Relaxed structures: Bi3SbSe3Te3

In a sheet of Bi3SbSe3Te3, every Sb atom was replaced by Sc, Ga, As or In. Each began in the structure of Bi3SbSe3Te3, and the atoms and the in-plane lattice relaxed within its symmetry.

A sheet of Bi3ScSe3Te3, relaxed in PBE (VASP):
10
Lattice="0 -7.3537 0 4.2354 0 0 0 0 20.6617" pbc="T T F"
Te 2.118 -6.128 6.501
Se 0 -2.42 6.905
Bi 0 -4.873 8.25
Bi 2.118 -1.204 8.504
Te 2.118 -3.617 10.448
Se 0 -0.18 10.492
Sc 0 -2.394 12.228
Bi 2.118 -6.165 12.457
Se 0 -4.719 13.712
Te 2.118 -1.391 13.962

A sheet of Bi3GaSe3Te3, unstable to distortion according to a learned potential, relaxed in PBE (VASP):
10
Lattice="0 -7.4109 0 4.1681 0 0 0 0 20.5836" pbc="T T F"
Te 2.084 -5.998 6.506
Se 0 -2.351 6.741
Bi 2.084 -1.12 8.232
Bi 0 -4.83 8.381
Se 0 -7.223 10.152
Te 2.084 -3.447 10.58
Bi 2.084 -6.277 12.112
Ga 0 -2.902 12.709
Se 0 -5.109 13.8
Te 2.084 -1.504 13.853

A sheet of Bi3AsSe3Te3, relaxed in PBE (VASP):
10
Lattice="0 -7.332 0 4.21 0 0 0 0 20.5586" pbc="T T F"
Te 2.105 -6.029 6.466
Se 0 -2.405 6.778
Bi 2.105 -1.153 8.246
Bi 0 -4.861 8.376
Se 0 -7.283 10.287
Te 2.105 -3.547 10.438
Bi 2.105 -6.164 12.132
As 0 -2.633 12.498
Se 0 -4.79 13.733
Te 2.105 -1.46 13.986

A sheet of Bi3InSe3Te3, relaxed in PBE (VASP):
10
Lattice="0 -7.4835 0 4.241 0 0 0 0 20.696" pbc="T T F"
Te 2.12 -6.071 6.558
Se 0 -2.371 6.849
Bi 2.12 -1.135 8.33
Bi 0 -4.906 8.383
Se 0 -7.301 10.203
Te 2.12 -3.508 10.555
Bi 2.12 -6.369 12.198
In 0 -2.864 12.688
Se 0 -5.26 13.862
Te 2.12 -1.374 14.004

A sheet of Bi3GaSe3Te3, held on the lattice of Bi3SbSe3Te3, relaxed in PBE (VASP):
10
Lattice="0 -7.3836 0 4.2724 0 0 0 0 20.6588" pbc="T T F"
Te 2.136 -5.938 6.576
Se 0 -2.302 6.809
Bi 2.136 -1.092 8.273
Bi 0 -4.786 8.432
Se 0 -7.204 10.193
Te 2.136 -3.458 10.592
Bi 2.136 -6.259 12.108
Ga 0 -2.906 12.768
Se 0 -5.134 13.794
Te 2.136 -1.531 13.87
